Crystal record: K2CrI6O18 (P-1)

The starting structure is that of K2TiI6O18 (R-3), with Ti replaced by Cr.

VASP relaxed the atoms and the lattice in PBE+U, with PBE PAW potentials (O, K_sv, Cr_pv, I), a 520 eV cutoff, Gaussian smearing of 0.05 eV, U = 3.7 eV on Cr d and 3×3×3 k-points along the computed cell's own vectors. r2SCAN was run once at that geometry, with no U, from the same starting spins. Its potential for Cr has the 3p shell in the core. The spins are collinear and spin–orbit coupling is left out, so no moment has an orbital part. An atom's moment is the part within a sphere round it, so the atoms' moments needn't add up to the cell's. In a test, such moments on V to Ni lay typically 0.2 to 0.4 μB from measured ordered moments.

Computing times, on virtual CPUs of a shared server
Method | k-points | Work | Runs | Total CPU time
PBE+U (VASP) | 3×3×3 | 1 cell of 27 atoms, relaxed | 19 | 12 h
r2SCAN (VASP) | 3×3×3 | 1 cell of 27 atoms, fixed geometry | 1 | 77 min
A total includes any relaxation, mostly from another method's geometry, and further runs for band edges, spin states, other properties or references, whose cells and meshes can differ.

The PBE+U formation energy is against the pure elements, each relaxed by the same method but with no U on Cr. It includes the fitted corrections of Wang et al. (2021) that the Materials Project uses: −0.687 eV for each O and −1.999 eV for each Cr. In a test on known compounds, such values lay typically 0.05 eV per atom from measured enthalpies, and over 0.18 in one case of ten. It doesn't show whether the crystal is stable against other compounds.

The crystal is triclinic, P-1 (No. 2), with a = 7.608 Å, b = 7.663 Å, c = 7.721 Å, α = 96.7°, β = 97.2°, γ = 96.5°. These and the sites are of the conventional cell, and the computed one has 27 atoms.

Element | Site | Position | Spin moment in PBE+U (μB) | Spin moment in r2SCAN (μB)
O | 2i | 0.5557, 0.3163, 0.3180 | 0.00 | 0.01
O | 2i | 0.3242, 0.3173, 0.5550 | −0.02 | −0.01
O | 2i | 0.3202, 0.5490, 0.3257 | −0.07 | −0.07
O | 2i | 0.0829, 0.6169, 0.7080 | 0.00 | 0.00
O | 2i | 0.6153, 0.7109, 0.0897 | 0.00 | 0.00
O | 2i | 0.7063, 0.0904, 0.6193 | 0.00 | 0.00
O | 2i | 0.6930, 0.0907, 0.0923 | 0.00 | 0.00
O | 2i | 0.0894, 0.0922, 0.6830 | 0.00 | 0.00
O | 2i | 0.0899, 0.6839, 0.0948 | 0.00 | 0.00
K | 2i | 0.1815, 0.1773, 0.1776 | 0.00 | 0.00
Cr | 1h | 1/2, 1/2, 1/2 | 2.15 | 2.08
I | 2i | 0.7061, 0.3316, 0.1424 | 0.01 | 0.01
I | 2i | 0.3333, 0.1370, 0.7048 | 0.00 | 0.00
I | 2i | 0.1371, 0.7050, 0.3335 | 0.01 | 0.01

Property | Method and value
Net spin moment of the 27-atom cell | PBE+U gives 2.00 μB, r2SCAN gives 2.00 μB
Formation energy | PBE+U gives −1.156 eV/atom
Volume | PBE+U gives 16.29 Å³ per atom

In PBE+U the state given has parallel spins, and a gap at the computed k-points. Its spins started with sizes of 4 μB on Cr. The crystal was relaxed from a start with parallel spins. No other order was tried, so the true one is left open. While the symmetry was kept, the lowest of these states had partly filled d levels and no gap. So it was relaxed again with no symmetry, which lets the d orbitals fill otherwise. That lowered it by 8 meV per atom, and gave the structure and values here. The orders weren't compared again. Any distortions of under 0.02 Å were then averaged out. The crystal started in the space group R-3 and ended in P-1. That change may belong to this one state at 0 K, and need not be seen in a sample.